Relaxed structures: Hf3N2O3

In Hf3N2O3 at 6 GPa, every Hf atom was replaced by Ti or Zr. Each began in the structure of Hf3N2O3, and the atoms and the lattice relaxed at 6 GPa within its symmetry.

Hf3N2O3 (Cmcm), at 6 GPa, relaxed in PBE (Quantum ESPRESSO):
{"group": "Cmcm", "cell": {"a": 4.027, "b": 10.469, "c": 10.484}, "sites": [["Hf", "4c", 0, 0.1924, 0.25], ["Hf", "8f", 0, 0.1437, 0.5575], ["N", "8f", 0, 0.302, 0.0786], ["O", "4c", 0, 0.2476, 0.75], ["O", "8f", 0, 0.0435, 0.1169]]}

Ti3N2O3 (Cmcm), at 6 GPa, relaxed in PBE (Quantum ESPRESSO):
{"group": "Cmcm", "cell": {"a": 3.811, "b": 9.684, "c": 9.787}, "sites": [["N", "8f", 0, 0.3091, 0.0766], ["O", "4c", 0, 0.2487, 0.75], ["O", "8f", 0, 0.0447, 0.1193], ["Ti", "4c", 0, 0.2004, 0.25], ["Ti", "8f", 0, 0.1435, 0.553]]}

Zr3N2O3 (Cmcm), at 6 GPa, relaxed in PBE (Quantum ESPRESSO) (doubtful):
{"group": "Cmcm", "cell": {"a": 4.024, "b": 10.567, "c": 10.564}, "sites": [["N", "8f", 0, 0.3001, 0.0785], ["O", "4c", 0, 0.2462, 0.75], ["O", "8f", 0, 0.0435, 0.1168], ["Zr", "4c", 0, 0.1919, 0.25], ["Zr", "8f", 0, 0.1432, 0.5577]]}
